Relaxed structures: ZnCrF6

In ZnCrF6, every Zn atom was replaced by Mg, Sr, Cd or Hg. Each began in the structure of ZnCrF6, and the atoms and the lattice relaxed within its symmetry.

ZnCrF6 (R-3), spin-polarized, relaxed in r2SCAN (our DFT code):
{"group": "R-3", "cell": {"a": 4.982, "c": 13.329}, "sites": [["Cr", "3b", 0, 0, 0.5], ["F", "18f", 0.02, 0.635, 0.2461], ["Zn", "3a", 0, 0, 0]]}

ZnCrF6 (R-3), spin-polarized, relaxed in B1WC (VASP):
{"group": "R-3", "cell": {"a": 5.079, "c": 13.27}, "sites": [["Cr", "3b", 0, 0, 0.5], ["F", "18f", 0.0206, 0.6171, 0.2461], ["Zn", "3a", 0, 0, 0]]}

SrCrF6 (R-3), spin-polarized, relaxed in PBEsol (our DFT code) (doubtful: it relaxed to a cell whose proportions differ from the given one's by over 8%):
{"group": "R-3", "cell": {"a": 5.718, "c": 14.599}, "sites": [["Cr", "3b", 0, 0, 0.5], ["F", "18f", 0.0507, 0.4371, 0.2388], ["Sr", "3a", 0, 0, 0]]}

SrCrF6 (R-3), spin-polarized, relaxed in r2SCAN+rVV10 (our DFT code):
{"group": "R-3", "cell": {"a": 5.167, "c": 14.588}, "sites": [["Cr", "3b", 0, 0, 0.5], ["F", "18f", 0.0278, 0.4043, 0.0938], ["Sr", "3a", 0, 0, 0]]}

CdCrF6 (R-3), spin-polarized, relaxed in B1WC (VASP):
{"group": "R-3", "cell": {"a": 5.28, "c": 13.983}, "sites": [["Cd", "3a", 0, 0, 0], ["Cr", "3b", 0, 0, 0.5], ["F", "18f", 0.0282, 0.7352, 0.5754]]}

HgCrF6 (R-3), spin-polarized, relaxed in HSE06 (our DFT code):
{"group": "R-3", "cell": {"a": 5.386, "c": 14.239}, "sites": [["Cr", "3b", 0, 0, 0.5], ["F", "18f", 0.0227, 0.737, 0.574], ["Hg", "3a", 0, 0, 0]]}

CdCrF6 (R-3), held on the lattice of ZnCrF6, spin-polarized, relaxed in r2SCAN (our DFT code):
{"group": "R-3", "cell": {"a": 4.982, "c": 13.329}, "sites": [["Cd", "3a", 0, 0, 0], ["Cr", "3b", 0, 0, 0.5], ["F", "18f", 0.0202, 0.3832, 0.0891]]}

CdCrF6 (R-3), held on the lattice of ZnCrF6, spin-polarized, relaxed in PBEsol (our DFT code):
{"group": "R-3", "cell": {"a": 5.033, "c": 13.297}, "sites": [["Cd", "3a", 0, 0, 0], ["Cr", "3b", 0, 0, 0.5], ["F", "18f", 0.0222, 0.7148, 0.4224]]}

CdCrF6 (R-3), held on the lattice of ZnCrF6, spin-polarized, relaxed in r2SCAN+rVV10 (our DFT code):
{"group": "R-3", "cell": {"a": 4.878, "c": 13.336}, "sites": [["Cd", "3a", 0, 0, 0], ["Cr", "3b", 0, 0, 0.5], ["F", "18f", 0.0105, 0.3841, 0.0891]]}

CdCrF6 (R-3), held on the lattice of ZnCrF6, spin-polarized, relaxed in HSE06 (our DFT code):
{"group": "R-3", "cell": {"a": 5.177, "c": 13.319}, "sites": [["Cd", "3a", 0, 0, 0], ["Cr", "3b", 0, 0, 0.5], ["F", "18f", 0.0041, 0.7151, 0.4225]]}
